Relaxed structures: CrB2

Hydrostatic pressure was applied to CrB2. The atoms and the lattice relaxed at each pressure.

CrB2 (P6/mmm), spin-polarized, relaxed in PBE (Quantum ESPRESSO):
{"group": "P6/mmm", "cell": {"a": 2.96, "c": 3.031}, "sites": [["B", "2d", "1/3", "2/3", 0.5], ["Cr", "1a", 0, 0, 0]]}

CrB2 (P6/mmm), at 4 GPa, spin-polarized, relaxed in PBE (Quantum ESPRESSO):
{"group": "P6/mmm", "cell": {"a": 2.946, "c": 3.01}, "sites": [["B", "2d", "1/3", "2/3", 0.5], ["Cr", "1a", 0, 0, 0]]}

CrB2 (P6/mmm), at 4 GPa, spin-polarized, relaxed in AM05 (VASP) (doubtful):
{"group": "P6/mmm", "cell": {"a": 2.963, "c": 2.839}, "sites": [["B", "2d", "1/3", "2/3", 0.5], ["Cr", "1a", 0, 0, 0]]}

CrB2 (P6/mmm), at 4 GPa, spin-polarized, relaxed in r2SCAN (VASP) (doubtful):
{"group": "P6/mmm", "cell": {"a": 2.972, "c": 3.037}, "sites": [["B", "2d", "1/3", "2/3", 0.5], ["Cr", "1a", 0, 0, 0]]}

CrB2 (P6/mmm), at 8 GPa, spin-polarized, relaxed in PBE (Quantum ESPRESSO):
{"group": "P6/mmm", "cell": {"a": 2.933, "c": 2.989}, "sites": [["B", "2d", "1/3", "2/3", 0.5], ["Cr", "1a", 0, 0, 0]]}

CrB2 (P6/mmm), at 8 GPa, spin-polarized, relaxed in AM05 (VASP) (doubtful):
{"group": "P6/mmm", "cell": {"a": 2.955, "c": 2.822}, "sites": [["B", "2d", "1/3", "2/3", 0.5], ["Cr", "1a", 0, 0, 0]]}

CrB2 (P6/mmm), at 8 GPa, spin-polarized, relaxed in r2SCAN (VASP) (doubtful):
{"group": "P6/mmm", "cell": {"a": 2.96, "c": 3.017}, "sites": [["B", "2d", "1/3", "2/3", 0.5], ["Cr", "1a", 0, 0, 0]]}

CrB2 (P6/mmm), at 16 GPa, spin-polarized, relaxed in PBE (Quantum ESPRESSO):
{"group": "P6/mmm", "cell": {"a": 2.915, "c": 2.94}, "sites": [["B", "2d", "1/3", "2/3", 0.5], ["Cr", "1a", 0, 0, 0]]}

CrB2 (P6/mmm), at 16 GPa, spin-polarized, relaxed in AM05 (VASP) (doubtful):
{"group": "P6/mmm", "cell": {"a": 2.938, "c": 2.79}, "sites": [["B", "2d", "1/3", "2/3", 0.5], ["Cr", "1a", 0, 0, 0]]}

CrB2 (P6/mmm), at 16 GPa, spin-polarized, relaxed in r2SCAN (VASP) (doubtful):
{"group": "P6/mmm", "cell": {"a": 2.938, "c": 2.981}, "sites": [["B", "2d", "1/3", "2/3", 0.5], ["Cr", "1a", 0, 0, 0]]}
